Relaxed structures: In3AlP4

One point defect at a time was put into In3AlP4: Al vacancy; P vacancy (next to 4 In); Al-on-In antisite (site 1 of 2). The perfect cell has 32 atoms. Its lattice was held, and the atoms relaxed.

In3AlP4 (Pmm2), relaxed in PBE (Quantum ESPRESSO):
{"group": "Pmm2", "cell": {"a": 4.13, "b": 8.271, "c": 5.838}, "sites": [["Al", "1a", 0, 0, 0.9979], ["In", "1b", 0, 0.5, 0.0009], ["In", "2h", 0.5, 0.2404, 0.4998], ["P", "1c", 0.5, 0, 0.2181], ["P", "1d", 0.5, 0.5, 0.2599], ["P", "2g", 0, 0.2361, 0.7618]]}

A neutral Al vacancy in In3AlP4 (Pmm2), 32-atom cell, spin-polarized, relaxed in PBE (Quantum ESPRESSO):
{"group": "Fmm2", "cell": {"a": 16.52, "b": 16.543, "c": 11.676}, "sites": [["Al", "4a", 0, 0, 0.502], ["Al", "8d", 0.2464, 0, 0.5001], ["In", "8b", 0.25, 0.25, 0.4992], ["In", "8c", 0, 0.2484, 0.0039], ["In", "16e", 0.1219, 0.1195, 0.2459], ["In", "16e", 0.1252, 0.1196, 0.7544], ["P", "8c", 0, 0.1122, 0.1106], ["P", "8c", 0, 0.1176, 0.6224], ["P", "8d", 0.1226, 0, 0.3888], ["P", "8d", 0.1305, 0, 0.8931], ["P", "16e", 0.1239, 0.2488, 0.3702], ["P", "16e", 0.2498, 0.1181, 0.6197]]}

A neutral P vacancy (next to 4 In) in In3AlP4 (Pmm2), 32-atom cell, spin-polarized, relaxed in PBE (Quantum ESPRESSO):
{"group": "Fmm2", "cell": {"a": 16.52, "b": 16.543, "c": 11.676}, "sites": [["Al", "16e", 0.1243, 0.248, 0.1265], ["In", "8c", 0, 0.113, 0.8727], ["In", "8c", 0, 0.1348, 0.3788], ["In", "8d", 0.1004, 0, 0.1251], ["In", "8d", 0.1311, 0, 0.6192], ["In", "16e", 0.2483, 0.1278, 0.8756], ["P", "4a", 0, 0, 0.4949], ["P", "8b", 0.25, 0.25, 0.0157], ["P", "8c", 0, 0.2397, 0.0143], ["P", "8d", 0.2358, 0, 0.9993], ["P", "16e", 0.1244, 0.1315, 0.2469], ["P", "16e", 0.1251, 0.1309, 0.7409]]}

A neutral Al-on-In antisite (site 1 of 2) in In3AlP4 (Pmm2), 32-atom cell, relaxed in PBE (Quantum ESPRESSO):
32
Lattice="-8.2601 0 -5.8381 8.2601 0 -5.8381 0 -8.2714 -5.8381" pbc="T T T"
P 0.007 -6.331 -16.138
In -2.063 -6.286 -14.594
In 2.065 -6.244 -14.598
P 2.065 -8.252 -12.957
In 0.018 -4.114 -11.712
P -4.137 -6.331 -10.3
P 0.005 -6.302 -10.297
P 4.125 -6.302 -10.297
P -0.018 -1.953 -10.279
In -2.067 -6.286 -8.756
In 2.065 -6.316 -8.757
In -2.101 -1.993 -8.754
In 2.065 -1.99 -8.756
P 2.065 -4.152 -7.358
P -6.195 -4.015 -7.446
P -2.05 -4.134 -7.342
P 6.18 -4.134 -7.342
P -6.195 -0.126 -7.2
P -2.05 -0.01 -7.099
P 6.18 -0.01 -7.099
In -4.149 -4.114 -5.873
Al -8.25 -0.022 -5.851
Al -4.14 -0.022 -5.851
In 0.02 -4.117 -5.815
In 4.11 -4.117 -5.815
Al 0.023 -0.011 -5.799
Al 4.107 -0.011 -5.799
P -4.112 -1.953 -4.441
P 0.123 -1.946 -4.358
P 4.007 -1.946 -4.358
In -2.029 -1.993 -2.916
Al 2.065 -1.993 -2.918
